Crystal record: KBe2F5 (C2)

KBe2F5 was built from RbBe2F5 (P1) by replacing Rb by K.

r2SCAN: meta-GGA DFT (VASP), gave the structure
HSE06: hybrid DFT (Quantum ESPRESSO), at the r2SCAN geometry
PBEsol: plane-wave DFT (GPAW), relaxed for itself

Computing times, on virtual CPUs of a shared Intel Xeon server
Method | k-points | One run
r2SCAN (VASP) | 6×6×4 | not given
PBEsol (GPAW) | 6×6×4 | 2 min on 2 CPUs
MS2 (GPAW) | 6×6×4 | 5 min on 2 CPUs
MS0 (VASP) | 6×6×4 | not given
HSE06 (Quantum ESPRESSO) | 4×4×2 | not given
DD-r2SCANH (VASP) | 4×4×2 | not given
HSE06+BSE (VASP) | 5×5×3 | not given
One run is the wall time to compute the 8-atom cell from scratch, at fixed geometry with those k-points, plus any analysis of its bands, orbitals and charges, which differs between methods. One run of DD-r2SCANH (VASP) leaves out the run for its permittivity. The time of a method with +BSE in its name includes its semilocal bands and screening, but not the run whose gap it borrows.

The crystal is monoclinic (C2). Its primitive cell in extended XYZ format, in Å:
8
Lattice="4.3872 -0.022 0.0454 -2.1726 4.0283 -0.1025 -0.0625 -0.4151 5.8327" pbc="T T T"
Be -0.229 2.587 2.295
Be 1.946 1.139 3.46
F 1.203 -0.148 2.921
F 0.233 2.719 0.89
F 0.921 2.321 3.326
F 2.377 1.002 4.874
F 3.119 1.393 2.454
K 0.05 -0.35 5.826

At 0 K, PBEsol finds no imaginary vibration at the zone centre.

Property | Method and value
Band gap (eV) | r2SCAN gives 8.38, HSE06 gives 9.76, PBEsol gives 7.30
Formation energy (eV/atom) | r2SCAN gives −3.440, PBEsol gives −3.147
Volume per atom (Å³) | r2SCAN gives 12.83, PBEsol gives 13.37
Bulk modulus (GPa) | r2SCAN gives 24, PBEsol gives 20
Harmonic-mean electron mass (m_e) | r2SCAN gives 0.613
Shear modulus (GPa) | r2SCAN gives 16, PBEsol gives 13

In r2SCAN the gap is nearly direct; the valence edge is mainly F p; the conduction edge is mainly F s, K s and Be s. The hybrid DD-r2SCANH in the program VASP disagrees on the band gap, giving 14.05 eV. Excitons were added by the Bethe-Salpeter equation (HSE06+BSE, in VASP), on PBEsol bands moved rigidly to the gap of HSE06. In tests, such excitons' binding energies lay up to 35% above those of published calculations. The ions are held still. In a polar crystal their screening weakens the real binding, at times severalfold if it is well under 1 eV. The equation's k-mesh and limited bands can put its refractive index 5% off, or 10% near the absorption edge. HSE06's gap is often 1 to 3 eV too narrow in a wide-gap crystal, and about 1 eV in a thin film, which puts the excitons too low by as much, and an index up to 15% too high. In HSE06+BSE, the lowest direct exciton's binding energy is 2.07 eV, the lowest bright exciton's energy is 7.70 eV and the mean refractive index at 589 nm is 1.41. The binding energy counts from the smallest direct gap, and that exciton is bright.